Relaxed structures: Ga2SeS

In Ga2SeS, one Se atom in 8 (site 1 of 2) was replaced by As or Bi. All runs used one cell of 32 atoms, in which the atoms and the lattice relaxed.

Ga2SeS (Pmn21), relaxed in r2SCAN+D3(BJ):
{"group": "Pmn2_1", "cell": {"a": 3.669, "b": 15.889, "c": 6.349}, "sites": [["Ga", "2a", 0, 0.0771, 0.0014], ["Ga", "2a", 0, 0.4235, 0.332], ["Ga", "2a", 0, 0.5766, 0.3246], ["Ga", "2a", 0, 0.924, 0.0086], ["S", "2a", 0, 0.3587, 0.6615], ["S", "2a", 0, 0.8585, 0.3372], ["Se", "2a", 0, 0.1513, 0.3397], ["Se", "2a", 0, 0.6515, 0.6616]]}

As substituting for Se (site 1 of 2) in Ga2SeS (Pmn21), 1 in 8, spin-polarized, relaxed in r2SCAN+D3(BJ):
32
Lattice="-3.6925 -0.0063 -6.3865 3.6925 -0.0063 -6.3865 0 -15.524 -0.0153" pbc="T T T"
S -0.001 -9.981 -10.613
Se 0.005 -5.353 -10.623
Se 0.005 -13.179 -8.57
Ga -0.002 -8.957 -8.513
Ga -0.003 -6.521 -8.466
S 0.004 -2.208 -8.541
Se -1.846 -10.137 -7.425
Se 1.846 -10.127 -7.423
S -1.846 -5.509 -7.42
S 1.846 -5.517 -7.423
Ga -0.001 -14.353 -6.409
Ga -3.626 -1.277 -6.414
Ga -0.066 -1.277 -6.414
S -1.846 -13.324 -5.368
S 1.846 -13.323 -5.371
As -1.846 -2.448 -5.36
Se 1.846 -2.351 -5.369
Ga -1.846 -8.964 -5.27
Ga 1.846 -8.958 -5.266
Ga -1.846 -6.53 -5.321
Ga 1.846 -6.523 -5.316
S 0.001 -9.975 -4.226
Se -0.005 -5.347 -4.237
Ga -1.846 -14.365 -3.273
Ga 1.846 -14.336 -3.27
Ga -1.846 -1.292 -3.273
Ga 1.846 -1.244 -3.2
Se -0.005 -13.173 -2.184
S -0.004 -2.201 -2.154
Ga 0.002 -8.95 -2.126
Ga 0.003 -6.515 -2.079
Ga 0.001 -14.347 -0.023

As substituting for Se (site 1 of 2) in Ga2SeS (Pmn21), 1 in 8, spin-polarized, relaxed in rVV10:
32
Lattice="-3.775 -0.0039 -6.529 3.775 -0.0039 -6.529 0 -15.5455 -0.0095" pbc="T T T"
Se 0.006 -5.317 -10.851
S -0.002 -10.036 -10.838
Se 0.006 -13.136 -8.761
Ga -0.002 -8.995 -8.694
S 0.003 -2.23 -8.739
Ga -0.002 -6.511 -8.644
Se -1.888 -10.205 -7.583
Se 1.888 -10.195 -7.581
S -1.888 -5.486 -7.572
S 1.888 -5.491 -7.576
Ga 0 -14.342 -6.551
Ga -3.698 -1.294 -6.56
Ga -0.077 -1.294 -6.56
S -1.888 -13.29 -5.486
S 1.888 -13.288 -5.489
As -1.888 -2.514 -5.49
Se 1.888 -2.385 -5.496
Ga -1.888 -9.01 -5.378
Ga 1.888 -9 -5.375
Ga -1.888 -6.53 -5.429
Ga 1.888 -6.517 -5.426
S 0.002 -10.032 -4.309
Se -0.006 -5.313 -4.322
Ga -1.888 -1.311 -3.365
Ga -1.888 -14.356 -3.348
Ga 1.888 -14.316 -3.344
Ga 1.888 -1.25 -3.279
Se -0.006 -13.132 -2.232
Ga 0.002 -8.991 -2.164
S -0.003 -2.226 -2.21
Ga 0.002 -6.507 -2.115
Ga 0 -14.338 -0.022

Bi substituting for Se (site 1 of 2) in Ga2SeS (Pmn21), 1 in 8, relaxed in r2SCAN+D3(BJ):
32
Lattice="-3.6473 0.0324 -6.4052 3.6473 0.0324 -6.4052 0 -16.2341 0.0777" pbc="T T T"
S -0.002 -10.393 -10.544
Se -0.006 -5.743 -10.518
Se -0.004 -13.667 -8.556
S 0 -2.063 -8.632
Ga 0.006 -9.383 -8.438
Ga 0.011 -6.952 -8.377
Se -1.824 -10.563 -7.343
Se 1.824 -10.58 -7.34
S -1.824 -5.949 -7.323
S 1.824 -5.909 -7.318
Ga -0.07 -1.039 -6.543
Ga -0.001 -14.843 -6.398
Se 1.824 -2.274 -5.464
Bi -1.824 -2.804 -5.423
S -1.824 -13.826 -5.327
S 1.824 -13.828 -5.333
Ga -1.824 -9.399 -5.183
Ga 1.824 -9.397 -5.189
Ga -1.824 -6.967 -5.213
Ga 1.824 -6.962 -5.229
S 0.002 -10.425 -4.139
Se 0.006 -5.775 -4.112
Ga 1.824 -14.896 -3.252
Ga -1.824 -1.101 -3.324
Ga 1.824 -1.1 -3.294
Ga -1.824 -14.902 -3.239
Se 0.004 -13.699 -2.151
S 0 -2.095 -2.227
Ga -0.006 -9.416 -2.032
Ga -0.011 -6.984 -1.972
Ga 0.07 -1.071 -0.138
Ga 0.001 -14.875 0.007

Bi substituting for Se (site 1 of 2) in Ga2SeS (Pmn21), 1 in 8, relaxed in rVV10:
32
Lattice="-3.7295 0.0351 -6.5526 3.7295 0.0351 -6.5526 0 -16.1826 0.0864" pbc="T T T"
S -0.003 -10.398 -10.789
Se -0.007 -5.658 -10.761
S -0.001 -2.101 -8.821
Se -0.005 -13.564 -8.744
Ga 0.007 -9.374 -8.634
Ga 0.013 -6.897 -8.571
Se -1.865 -10.581 -7.515
Se 1.865 -10.6 -7.512
S -1.865 -5.885 -7.491
S 1.865 -5.834 -7.489
Ga -0.07 -1.055 -6.69
Ga 0.002 -14.759 -6.532
Bi -1.865 -2.86 -5.552
Se 1.865 -2.33 -5.584
S -1.865 -13.736 -5.433
S 1.865 -13.731 -5.435
Ga 1.865 -6.906 -5.354
Ga -1.865 -9.397 -5.303
Ga 1.865 -9.388 -5.313
Ga -1.865 -6.92 -5.332
S 0.003 -10.433 -4.236
Se 0.007 -5.693 -4.208
Ga -1.865 -1.135 -3.401
Ga 1.865 -1.13 -3.365
Ga -1.865 -14.835 -3.298
Ga 1.865 -14.826 -3.313
S 0.001 -2.136 -2.269
Se 0.005 -13.599 -2.191
Ga -0.007 -9.409 -2.082
Ga -0.013 -6.932 -2.019
Ga 0.07 -1.091 -0.137
Ga -0.002 -14.794 0.021
